Relaxed structures: ScNiSb

In ScNiSb, a fraction x of the Ni atoms was replaced by Pd. Every composition used one cell of 12 atoms with 4 of these sites, and the atoms and the lattice relaxed.

Sc2NiPdSb2 (P-4m2), relaxed in PBEsol (VASP):
{"group": "P-4m2", "cell": {"a": 4.348, "c": 6.214}, "sites": [["Ni", "1c", 0.5, 0.5, 0.5], ["Pd", "1a", 0, 0, 0], ["Sb", "2g", 0, 0.5, 0.2606], ["Sc", "2g", 0, 0.5, 0.7414]]}

Sc4NiPd3Sb4 (P-43m), relaxed in LDA (GPAW):
{"group": "P-43m", "cell": {"a": 6.166}, "sites": [["Ni", "1a", 0, 0, 0], ["Pd", "3c", 0, 0.5, 0.5], ["Sb", "4e", 0.244, 0.244, 0.756], ["Sc", "4e", 0.2458, 0.2458, 0.2458]]}
